Crystal record: KLi2As (R3m)

KLi2As was derived from KLi2P (R3m) by replacing P by As.

Method
Structure relaxed by r2SCAN in the program VASP. Relaxed separately: the hybrid HSE06 (VASP).

Computing times, on virtual CPUs of a shared Intel Xeon server
Method | k-points | One run
r2SCAN (VASP) | 9×9×9 | 3 min on 1 CPU
SCAN (VASP) | 9×9×9 | 4.1 min on 1 CPU
MVS (VASP) | 9×9×9 | 4.3 min on 1 CPU
B3LYP (VASP) | 4×4×4 | 3.8 min on 2 CPUs
HSE06 (VASP) | 4×4×4 | 2.4 min on 2 CPUs
RPA@r2SCAN (VASP) | n/a | 67 min on 16 CPUs
One run is the wall time to compute the 4-atom cell from scratch, at fixed geometry with those k-points, plus any analysis of its bands, orbitals and charges, which differs between methods. Semilocal runs correct the energies, forces and stresses of B3LYP (VASP) and HSE06 (VASP) for a coarse k-mesh, and a single run's time leaves them out. The RPA's time for a cell covers about twenty starts of its program, on the primitive cell and several k-meshes, which count as one run.

A mobility here is the drift mobility that phonons alone allow, with no impurities, defects or alloy disorder; a Hall mobility can be 0.6 to 2 times that. It is from the Boltzmann equation at the r2SCAN geometry, with bands fitted to a separate HSE06 run and spin–orbit coupling added. The phonons and couplings are PBEsol's, as the program for them takes no meta-GGA. The phonons are adjusted to match the speeds of sound and zone-centre vibrations of r2SCAN (VASP), and PBEsol's permittivity is lowered by a rule tuned to measured ones. In tests with r2SCAN the mobility was 0.7 to 1.2 times the highest measured one for the purest crystals (Si, Ge, GaAs and InP). Across 33 crystals this ratio was typically 1.3, as it was with PBEsol, and between 0.8 and 5 in four cases out of five. A change of under about 10% can be numerical. The HSE06 k-mesh is coarse, which can put its gap about 0.05 eV off.

Structure
The crystal is trigonal (R3m). Its primitive cell in POSCAR format:
KLi2As
1.0
4.4554 0 0
-2.2277 -3.8585 0
0 2.5723 -5.8892
Li As K
2 1 1
Direct
0.1724 0.3447 0.5171
0.4789 0.9578 0.4367
0.8106 0.6212 0.4318
0.0009 0.0019 0.0028

Properties
Band gap (eV): r2SCAN gives 0.60, HSE06 gives 0.84
Formation energy (eV/atom): r2SCAN gives −0.711, HSE06 gives −0.661
Volume per atom (Å³): r2SCAN gives 25.31, HSE06 gives 25.38
Electron mobility at 300 K (mean over directions), in cm²/(V s): r2SCAN gives 157

In r2SCAN the gap is nearly direct; the valence edge is mainly As p; the conduction edge is mainly As s and K s. The hybrid B3LYP in the program VASP disagrees on the band gap, giving 1.31 eV. PBEsol in the program Quantum ESPRESSO disagrees on the band gap, giving 0.23 eV.

Stability
At 0 K, r2SCAN finds no imaginary vibration at the zone centre. The RPA's numerical error is about 5 meV per atom in a crystal with a clear gap and 15 in one without, or at times three times that, so it doesn't resolve smaller differences. In RPA@r2SCAN (VASP), at the r2SCAN geometry, this crystal's formation energy from the elements is −0.690 eV/atom.